Relaxed structures: Sr2MgGe2O7

In Sr2MgGe2O7, every Ge atom was replaced by Si, Sn or Pb. Each began in the structure of Sr2MgGe2O7, and the atoms and the lattice relaxed within its symmetry.

Sr2MgSn2O7 (P-421m), unstable to distortion according to a learned potential, relaxed in PBEsol (VASP):
{"group": "P-42_1m", "cell": {"a": 8.408, "c": 5.603}, "sites": [["Mg", "2a", 0, 0, 0], ["O", "2c", 0, 0.5, 0.1967], ["O", "4e", 0.1359, 0.6359, 0.686], ["O", "8f", 0.0979, 0.8438, 0.2059], ["Sn", "4e", 0.1494, 0.6494, 0.031], ["Sr", "4e", 0.1628, 0.3372, 0.5175]]}

Sr2MgPb2O7 (P-421m), unstable to distortion according to a learned potential, relaxed in PBEsol (VASP):
{"group": "P-42_1m", "cell": {"a": 8.48, "c": 5.759}, "sites": [["Mg", "2a", 0, 0, 0], ["O", "2c", 0, 0.5, 0.2039], ["O", "4e", 0.1354, 0.6354, 0.665], ["O", "8f", 0.1103, 0.8561, 0.2034], ["Pb", "4e", 0.1532, 0.6532, 0.0171], ["Sr", "4e", 0.1607, 0.3393, 0.5213]]}

Sr2MgSi2O7 (P-421m), held on the lattice of Sr2MgGe2O7, relaxed in r2SCAN (VASP):
{"group": "P-42_1m", "cell": {"a": 8.182, "c": 5.326}, "sites": [["Mg", "2a", 0, 0, 0], ["O", "2c", 0, 0.5, 0.161], ["O", "4e", 0.139, 0.639, 0.7511], ["O", "8f", 0.0797, 0.8079, 0.1902], ["Si", "4e", 0.1373, 0.6373, 0.0547], ["Sr", "4e", 0.1674, 0.3326, 0.5088]]}

Sr2MgSi2O7 (P-421m), held on the lattice of Sr2MgGe2O7, relaxed in PBEsol (VASP):
{"group": "P-42_1m", "cell": {"a": 8.167, "c": 5.307}, "sites": [["Mg", "2a", 0, 0, 0], ["O", "2c", 0, 0.5, 0.1657], ["O", "4e", 0.1393, 0.6393, 0.75], ["O", "8f", 0.0801, 0.8091, 0.1947], ["Si", "4e", 0.1378, 0.6378, 0.0563], ["Sr", "4e", 0.1677, 0.3323, 0.5086]]}
